Relaxed structures: MgAg2TiSe4

Films of MgAg2TiSe4 with (100) faces were cut to different thicknesses. Each has the bulk's composition, and bare surfaces. The in-plane lattice was held at the bulk's, and all atoms relaxed.

The (100) surface of MgAg2TiSe4 (I-4), 8.9 Å film, relaxed in PBEsol:
24
Lattice="5.9206 0 0 0 11.532 0 0 0 21.7228" pbc="T T F"
Se 4.76 4.521 6.429
Se 1.07 1.445 6.902
Ag 2.741 3.298 7.085
Ti 5.714 3.132 7.99
Se 1.367 4.604 9.131
Se 1.9 10.15 9.265
Mg 1.903 1.302 9.353
Se 4.053 7.054 9.416
Ag 5.791 8.769 9.438
Se 4.475 1.613 9.595
Ag 2.96 3.577 10.861
Mg 0 5.891 10.861
Ti 2.96 8.63 10.861
Ag 0 11.213 10.861
Se 1.446 1.613 12.127
Se 1.867 7.054 12.307
Ag 0.129 8.769 12.285
Mg 4.017 1.302 12.37
Se 4.021 10.15 12.458
Se 4.553 4.604 12.592
Ti 0.207 3.132 13.733
Ag 3.18 3.298 14.638
Se 4.85 1.445 14.82
Se 1.161 4.521 15.294

The (100) surface of MgAg2TiSe4 (I-4), 8.9 Å film, relaxed in r2SCAN:
24
Lattice="6.0142 0 0 0 11.531 0 0 0 21.7228" pbc="T T F"
Se 4.81 4.489 6.334
Ag 2.744 3.227 6.789
Se 1.043 1.381 6.907
Ti 5.746 3.1 7.917
Se 1.317 4.545 9.073
Mg 1.97 1.358 9.328
Se 1.962 10.182 9.27
Ag 5.937 8.784 9.375
Se 4.173 7.07 9.466
Se 4.509 1.675 9.619
Ag 3.007 3.764 10.861
Mg 0 5.808 10.861
Ti 3.007 8.648 10.861
Ag 0 11.233 10.861
Se 1.505 1.675 12.104
Se 1.841 7.07 12.256
Ag 0.077 8.784 12.348
Mg 4.044 1.358 12.394
Se 4.052 10.182 12.453
Se 4.697 4.545 12.65
Ti 0.268 3.1 13.806
Se 4.971 1.381 14.816
Ag 3.27 3.227 14.934
Se 1.205 4.489 15.388

The (100) surface of MgAg2TiSe4 (I-4), 11.8 Å film, relaxed in PBEsol:
32
Lattice="5.9206 0 0 0 11.532 0 0 0 24.683" pbc="T T F"
Se 1.664 1.885 6.728
Se 5.283 5.101 7.392
Ag 3.292 3.618 7.747
Ti 0.319 3.118 8.212
Se 4.801 1.318 9.147
Mg 2.219 1.111 9.199
Se 3.915 7.455 9.434
Se 1.596 10.154 9.379
Se 1.75 3.804 10.003
Mg 5.718 5.65 10.036
Ag 5.625 8.948 10.58
Ti 2.704 8.75 10.975
Ag 0.059 0.149 11.188
Ag 3.865 2.32 11.363
Se 1.192 7.064 11.938
Se 4.864 4.512 12.344
Se 4.017 10.278 12.339
Se 1.769 1.298 12.745
Ag 5.016 8.086 13.32
Ag 2.902 5.915 13.495
Ti 0.257 2.984 13.708
Ag 3.256 3.182 14.103
Mg 3.162 11.416 14.647
Se 1.21 9.57 14.68
Se 4.966 1.689 15.25
Se 1.364 4.388 15.304
Mg 0.741 6.877 15.484
Se 4.08 7.084 15.536
Ti 2.641 8.884 16.471
Ag 5.589 9.384 16.936
Se 3.598 10.867 17.291
Se 1.297 7.651 17.955

The (100) surface of MgAg2TiSe4 (I-4), 11.8 Å film, relaxed in r2SCAN:
32
Lattice="6.0142 0 0 0 11.531 0 0 0 24.683" pbc="T T F"
Se 1.611 1.931 6.409
Se 5.365 5.102 7.307
Ag 3.241 3.733 7.382
Ti 0.274 3.064 8.018
Mg 2.407 1.034 8.688
Se 4.886 1.297 9.064
Se 4.099 7.477 9.398
Se 1.678 10.234 9.393
Se 1.76 3.694 9.773
Mg 5.864 5.606 10
Ag 5.765 9.031 10.59
Ti 2.814 8.756 10.895
Ag 5.971 0.242 11.259
Ag 3.736 2.265 11.286
Se 1.288 7.069 11.823
Se 4.944 4.418 12.259
Se 4.077 10.184 12.424
Se 1.719 1.304 12.86
Ag 3.051 6.007 13.424
Ag 5.286 8.031 13.397
Ti 0.193 2.99 13.788
Ag 3.257 3.266 14.093
Mg 3.157 11.371 14.683
Se 1.247 9.459 14.91
Se 4.923 1.712 15.285
Se 1.329 4.468 15.29
Se 4.135 7.062 15.619
Mg 0.6 6.799 15.995
Ti 2.733 8.83 16.665
Ag 5.781 9.498 17.301
Se 3.657 10.867 17.376
Se 1.396 7.696 18.274

The (100) surface of MgAg2TiSe4 (I-4), 14.8 Å film, relaxed in PBEsol:
40
Lattice="5.9206 0 0 0 11.532 0 0 0 27.6432" pbc="T T F"
Se 1.178 1.661 6.499
Se 4.865 4.857 6.694
Ag 2.876 3.445 7.003
Ti 5.842 3.151 7.89
Mg 2.029 1.118 8.859
Se 4.557 1.461 9.195
Se 1.801 10.072 9.26
Se 1.518 4.197 9.391
Se 4.079 7.181 9.446
Ag 5.857 8.73 10.346
Mg 5.802 5.67 10.671
Ag 0.056 11.499 10.801
Ag 3.219 2.846 10.937
Ti 2.91 8.676 10.872
Se 1.436 7.241 12.161
Se 4.282 10.085 12.296
Se 1.387 1.565 12.385
Se 4.56 4.365 12.517
Mg 2.96 0.165 13.822
Ti 0 2.914 13.822
Ag 2.96 5.935 13.822
Ag 0 8.686 13.822
Se 1.36 4.365 15.126
Se 4.533 1.565 15.258
Se 1.639 10.085 15.347
Se 4.484 7.241 15.482
Ag 2.701 2.846 16.706
Ti 3.011 8.676 16.771
Ag 5.865 11.499 16.842
Mg 0.118 5.67 16.973
Ag 0.063 8.73 17.297
Se 1.841 7.181 18.197
Se 4.402 4.197 18.253
Se 1.364 1.461 18.448
Se 4.12 10.072 18.383
Mg 3.891 1.118 18.784
Ti 0.078 3.151 19.753
Ag 3.044 3.445 20.64
Se 1.056 4.857 20.949
Se 4.742 1.661 21.144
